Crystal record: Pb3CdS2Te2 (Pm)

The starting structure is that of PbTe (Fm-3m), with 1/4 of the Pb replaced by Cd and 1/2 of the Te replaced by S in one ordered arrangement.

r2SCAN: meta-GGA DFT (our DFT code), gave the structure
PBEsol: plane-wave DFT (our DFT code), relaxed for itself
PET-OMAD-S: machine-learned potential, relaxed for itself
HSE06: hybrid DFT (our DFT code), relaxed for itself

Computing times, on virtual CPUs of a shared Intel Xeon server
Method | k-points | One run
r2SCAN (our DFT code) | 4×6×4 | 4 min on 1 CPU
r2SCAN (VASP) | 4×6×4 | not given
PBEsol (our DFT code) | 4×6×4 | 98 s on 1 CPU
rSCAN (VASP) | 4×6×4 | not given
HSE06 (our DFT code) | 2×3×2 | 2.7 min on 1 CPU
PET-OMAD-S | n/a | under 1 s on 1 CPU
One run is the wall time to compute the 8-atom cell from scratch, at fixed geometry with those k-points, plus any analysis of its bands, orbitals and charges, which differs between methods. Semilocal runs correct the energies, forces and stresses of HSE06 (our DFT code) for a coarse k-mesh, and a single run's time leaves them out.

The formation energy's elemental references include the S8 molecule.

Formation energy (eV/atom): r2SCAN gives −0.549, PBEsol gives −0.411, PET-OMAD-S gives −0.413, HSE06 gives −0.478
Bulk modulus (GPa): PBEsol gives 48, PET-OMAD-S gives 46
Shear modulus (GPa): PBEsol gives 22, PET-OMAD-S gives 22

At 0 K, PBEsol finds no imaginary vibration at the zone centre.

Monoclinic, Pm (No. 6), with a = 7.518 Å, b = 4.340 Å, c = 7.576 Å, β = 108.8°
S 1a (0.526, 0, 0.533), 1b (0.520, 1/2, 0.981)
Cd 1b (0.699, 1/2, 0.724)
Te 1a (0.995, 0, 0.996), 1b (0.993, 1/2, 0.512)
Pb 1a (0.289, 0, 0.762), 1a (0.730, 0, 0.243), 1b (0.249, 1/2, 0.250)

Cd has 3 S at 2.70 and 3 Te at 3.12 to 3.31 Å.